Crystal record: CuGeNS (R3m)

CuGeNS was modelled from CuCNS (R3m) by replacing C by Ge.

r2SCAN: meta-GGA DFT (VASP), gave the structure
PBEsol: plane-wave DFT (VASP), relaxed for itself

Computing times, on virtual CPUs of a shared Intel Xeon server
Method | k-points | One run
r2SCAN (VASP) | 10×10×10 | not given
PBEsol (VASP) | 10×10×10 | not given
HLE17 (VASP) | 10×10×10 | not given
SCAN (GPAW) | 10×10×10 | 7.1 min on 8 CPUs
HSE06 (VASP) | 10×10×10 | not given
HSEsol (VASP) | 6×6×6 | not given
One run is the wall time to compute the 4-atom cell from scratch, at fixed geometry with those k-points, plus any analysis of its bands, orbitals and charges, which differs between methods. HSE06 (VASP) takes its exact exchange from every second k-point along each axis.

A machine-learned potential finds that this structure, once disturbed, distorts and gains at least 559 meV per atom. The formation energy's elemental references include the S8 molecule. Optical values are for the mean permittivity over polarisations, from direct transitions, broadened by 0.1 eV or more, and lack excitons, local fields and phonons. They have a k-mesh of their own (20×20×20), which can leave them a few per cent off. Free electrons have Gaussian fillings of 0.2 eV here, and an assumed damping of 0.1 eV. In tests on known metals, the reflectance of orange or red light was typically 5 points off, but up to 30 in coloured ones such as copper and gold. In tests on known crystals, the index and extinction at 193 nm were typically 0.1 off, and at times 0.6.

Property | r2SCAN | PBEsol
Formation energy (eV/atom) | 0.653 | 0.644
Volume per atom (Å³) | 20.24 | 19.62
Reflectance at 589 nm (%) | 43.4 | 47.4
Refractive index at 589 nm | 3.38 | 3.14
Extinction coefficient at 193 nm | 1.56 | 1.40

It has no band gap in r2SCAN, and the states at the Fermi level are mainly Cu d and S p. It has none in HSE06 either. In GPAW, PBEsol gives a formation energy of 0.707 eV/atom (while in VASP it gives 0.644 eV/atom), a refractive index at 589 nm of 2.69 (while in VASP it gives 3.14) and an extinction coefficient at 193 nm of 1.22 (while in VASP it gives 1.40).

At 0 K, the machine-learned potential PET-MAD-S 1.6 finds it unstable, with imaginary vibration at the zone centre (down to 101i cm⁻¹). In r2SCAN it is unstable against its elements.

The crystal is trigonal (R3m). Its primitive cell in extended XYZ format, in Å:
4
Lattice="-1.9193 3.3243 0 1.9193 3.3243 0 -1.9193 -1.1081 -6.3436" pbc="T T T"
Ge -1.919 3.324 -3.555
N -1.919 3.324 -1.914
S -1.919 3.324 -5.725
Cu -1.919 3.324 -0.079